Relaxed structures: CuHg2GaS4

In CuHg2GaS4, one Hg atom in 8 (site 1 of 2) was replaced by Al or In. All runs used one cell of 32 atoms, in which the atoms and the lattice relaxed.

CuHg2GaS4 (I-4), relaxed in r2SCAN+rVV10:
{"group": "I-4", "cell": {"a": 5.642, "c": 10.89}, "sites": [["Cu", "2a", 0, 0, 0], ["Ga", "2c", 0, 0.5, 0.25], ["Hg", "2b", 0, 0, 0.5], ["Hg", "2d", 0, 0.5, 0.75], ["S", "8g", 0.2076, 0.2503, 0.124]]}

Al substituting for Hg (site 1 of 2) in CuHg2GaS4 (I-4), 1 in 8, relaxed in r2SCAN:
{"group": "I-4", "cell": {"a": 8.014, "c": 21.77}, "sites": [["Al", "2b", 0, 0, 0.5], ["Cu", "4e", 0, 0, 0.2443], ["Cu", "4f", 0, 0.5, 0.5003], ["Ga", "8g", 0.2404, 0.2488, 0.3773], ["Hg", "2a", 0, 0, 0], ["Hg", "2c", 0, 0.5, 0.25], ["Hg", "2d", 0, 0.5, 0.75], ["Hg", "8g", 0.2445, 0.2533, 0.1271], ["S", "8g", 0.0202, 0.7548, 0.5554], ["S", "8g", 0.0221, 0.7279, 0.0609], ["S", "8g", 0.0221, 0.2245, 0.3099], ["S", "8g", 0.0266, 0.2352, 0.8161]]}

Al substituting for Hg (site 1 of 2) in CuHg2GaS4 (I-4), 1 in 8, relaxed in PBEsol:
{"group": "I-4", "cell": {"a": 7.931, "c": 21.737}, "sites": [["Al", "2b", 0, 0, 0.5], ["Cu", "4e", 0, 0, 0.2446], ["Cu", "4f", 0, 0.5, 0.5003], ["Ga", "8g", 0.2417, 0.2495, 0.3766], ["Hg", "2a", 0, 0, 0], ["Hg", "2c", 0, 0.5, 0.25], ["Hg", "2d", 0, 0.5, 0.75], ["Hg", "8g", 0.2456, 0.7469, 0.3741], ["S", "8g", 0.0189, 0.7511, 0.5554], ["S", "8g", 0.0199, 0.7279, 0.0607], ["S", "8g", 0.02, 0.2242, 0.3095], ["S", "8g", 0.0225, 0.2343, 0.8153]]}

Al substituting for Hg (site 1 of 2) in CuHg2GaS4 (I-4), 1 in 8, relaxed in r2SCAN+rVV10:
{"group": "I-4", "cell": {"a": 7.98, "c": 21.636}, "sites": [["Al", "2b", 0, 0, 0.5], ["Cu", "4e", 0, 0, 0.244], ["Cu", "4f", 0, 0.5, 0.5011], ["Ga", "8g", 0.2404, 0.2489, 0.3773], ["Hg", "2a", 0, 0, 0], ["Hg", "2c", 0, 0.5, 0.25], ["Hg", "2d", 0, 0.5, 0.75], ["Hg", "8g", 0.2448, 0.2537, 0.1271], ["S", "8g", 0.0197, 0.7542, 0.5555], ["S", "8g", 0.0216, 0.7274, 0.0607], ["S", "8g", 0.0222, 0.2242, 0.3096], ["S", "8g", 0.0262, 0.2352, 0.8161]]}

In substituting for Hg (site 1 of 2) in CuHg2GaS4 (I-4), 1 in 8, relaxed in r2SCAN:
{"group": "I-4", "cell": {"a": 8.056, "c": 21.897}, "sites": [["Cu", "4e", 0, 0, 0.2483], ["Cu", "4f", 0, 0.5, 0.5001], ["Ga", "8g", 0.247, 0.2516, 0.3752], ["Hg", "2a", 0, 0, 0], ["Hg", "2c", 0, 0.5, 0.25], ["Hg", "2d", 0, 0.5, 0.75], ["Hg", "8g", 0.2417, 0.2506, 0.1278], ["In", "2b", 0, 0, 0.5], ["S", "8g", 0.0202, 0.735, 0.5609], ["S", "8g", 0.0227, 0.2275, 0.3113], ["S", "8g", 0.0234, 0.7288, 0.0612], ["S", "8g", 0.0246, 0.2309, 0.8129]]}

In substituting for Hg (site 1 of 2) in CuHg2GaS4 (I-4), 1 in 8, relaxed in PBEsol:
{"group": "I-4", "cell": {"a": 7.977, "c": 21.839}, "sites": [["Cu", "4e", 0, 0, 0.2487], ["Cu", "4f", 0, 0.5, 0], ["Ga", "8g", 0.2477, 0.7479, 0.1253], ["Hg", "2a", 0, 0, 0], ["Hg", "2c", 0, 0.5, 0.25], ["Hg", "2d", 0, 0.5, 0.75], ["Hg", "8g", 0.2439, 0.251, 0.1268], ["In", "2b", 0, 0, 0.5], ["S", "8g", 0.0188, 0.7322, 0.5609], ["S", "8g", 0.0204, 0.2274, 0.3109], ["S", "8g", 0.021, 0.7288, 0.061], ["S", "8g", 0.0211, 0.2301, 0.8121]]}

In substituting for Hg (site 1 of 2) in CuHg2GaS4 (I-4), 1 in 8, relaxed in r2SCAN+rVV10:
{"group": "I-4", "cell": {"a": 8.023, "c": 21.754}, "sites": [["Cu", "4e", 0, 0, 0.2483], ["Cu", "4f", 0, 0.5, 0.5004], ["Ga", "8g", 0.247, 0.2517, 0.3752], ["Hg", "2a", 0, 0, 0], ["Hg", "2c", 0, 0.5, 0.25], ["Hg", "2d", 0, 0.5, 0.75], ["Hg", "8g", 0.2419, 0.2507, 0.1277], ["In", "2b", 0, 0, 0.5], ["S", "8g", 0.0197, 0.7346, 0.561], ["S", "8g", 0.0225, 0.2273, 0.3111], ["S", "8g", 0.023, 0.7286, 0.0611], ["S", "8g", 0.0243, 0.2308, 0.8128]]}
